Relaxed structures: Mo2Br7Cl

In Mo2Br7Cl, every Mo atom was replaced by Cr or Nb. Each began in the structure of Mo2Br7Cl, and the atoms and the lattice relaxed within its symmetry.

Cr2Br7Cl (Cm), spin-polarized, relaxed in rVV10:
{"group": "Cm", "cell": {"a": 12.255, "b": 7.127, "c": 8.492, "beta": 132.66}, "sites": [["Br", "2a", 0.2003, 0.5, 0.1987], ["Br", "2a", 0.3007, 0.5, 0.801], ["Br", "2a", 0.3115, 0, 0.8621], ["Br", "4b", 0.0279, 0.2111, 0.3139], ["Br", "4b", 0.475, 0.2133, 0.6877], ["Cl", "2a", 0.1768, 0, 0.1332], ["Cr", "4b", 0.0024, 0.2466, 0.0009]]}

Nb2Br7Cl (Cm), relaxed in r2SCAN+rVV10:
{"group": "Cm", "cell": {"a": 12.291, "b": 7.104, "c": 8.638, "beta": 131.68}, "sites": [["Br", "2a", 0.1956, 0.5, 0.1599], ["Br", "2a", 0.2793, 0.5, 0.8204], ["Br", "2a", 0.3098, 0, 0.8456], ["Br", "4b", 0.0353, 0.2455, 0.3152], ["Br", "4b", 0.4676, 0.2542, 0.687], ["Cl", "2a", 0.2067, 0, 0.1676], ["Nb", "4b", 0.0014, 0.2147, 0.0011]]}

Nb2Br7Cl (Cm), relaxed in rVV10:
{"group": "Cm", "cell": {"a": 12.26, "b": 7.197, "c": 8.653, "beta": 131.83}, "sites": [["Br", "2a", 0.2001, 0.5, 0.1636], ["Br", "2a", 0.2753, 0.5, 0.8175], ["Br", "2a", 0.3059, 0, 0.8425], ["Br", "4b", 0.0358, 0.2456, 0.3186], ["Br", "4b", 0.4667, 0.2541, 0.6832], ["Cl", "2a", 0.2104, 0, 0.1702], ["Nb", "4b", 0.0017, 0.2152, 0.0013]]}

Cr2Br7Cl (Cm), held on the lattice of Mo2Br7Cl, spin-polarized, relaxed in r2SCAN+rVV10:
{"group": "Cm", "cell": {"a": 12.103, "b": 6.876, "c": 8.596, "beta": 131.74}, "sites": [["Br", "2a", 0.199, 0.5, 0.1928], ["Br", "2a", 0.3025, 0.5, 0.8069], ["Br", "2a", 0.311, 0, 0.8669], ["Br", "4b", 0.0288, 0.2083, 0.3105], ["Br", "4b", 0.4742, 0.2092, 0.6913], ["Cl", "2a", 0.1771, 0, 0.1272], ["Cr", "4b", 0.0022, 0.2473, 0.0013]]}

Cr2Br7Cl (Cm), held on the lattice of Mo2Br7Cl, spin-polarized, relaxed in rVV10:
{"group": "Cm", "cell": {"a": 12.087, "b": 6.971, "c": 8.612, "beta": 131.72}, "sites": [["Br", "2a", 0.2012, 0.5, 0.1665], ["Br", "2a", 0.3004, 0.5, 0.8348], ["Br", "2a", 0.3054, 0, 0.844], ["Br", "4b", 0.0339, 0.2468, 0.3155], ["Br", "4b", 0.4696, 0.2469, 0.6871], ["Cl", "2a", 0.1811, 0, 0.1459], ["Cr", "4b", 0.0024, 0.2471, 0.0019]]}
